Relaxed structures: InGaSe2

The amount of Ge in InGaSe2 was varied, by putting it in place of one Ga atom in cells of 32 and 16 atoms. In each cell the atoms and the lattice relaxed.

Ge substituting for Ga in InGaSe2 (P-6m2), 12.5% Ge, spin-polarized, relaxed in PBE+D3(BJ) (GPAW):
{"group": "P3m1", "cell": {"a": 7.833, "c": 16.302}, "sites": [["Ga", "1a", 0, 0, 0.424], ["Ga", "3d", 0.0006, 0.5003, 0.4236], ["Ga", "3d", 0.0013, 0.5006, 0.5741], ["Ge", "1a", 0, 0, 0.5826], ["In", "1b", "1/3", "2/3", 0.0856], ["In", "1b", "1/3", "2/3", 0.9153], ["In", "3d", 0.3332, 0.1666, 0.085], ["In", "3d", 0.3336, 0.1668, 0.9145], ["Se", "1a", 0, 0, 0.1677], ["Se", "1a", 0, 0, 0.8318], ["Se", "1b", "1/3", "2/3", 0.355], ["Se", "1b", "1/3", "2/3", 0.6438], ["Se", "3d", 0.0008, 0.5004, 0.832], ["Se", "3d", 0.3344, 0.1672, 0.3555], ["Se", "3d", 0.3462, 0.1731, 0.6456], ["Se", "3d", 0.5003, 0.0006, 0.1679]]}

Ge substituting for Ga in InGaSe2 (P-6m2), 25% Ge, relaxed in PBE+D3(BJ) (GPAW):
16
Lattice="3.935 0 0 -1.9675 3.4078 0 0 0 32.4963" pbc="T T T"
In 0 0 1.393
Se 0 2.272 2.735
Se 0 0 5.764
Ga 0 2.272 6.873
Ge 0 2.272 9.431
Se 0 0 10.509
Se 0 2.272 13.497
In 0 0 14.843
In 0 0 17.625
Se 0 2.272 18.959
Se 0 0 22.028
Ga 0 2.272 23.136
Ga 0 2.272 25.595
Se 0 0 26.703
Se 0 2.272 29.773
In 0 0 31.108
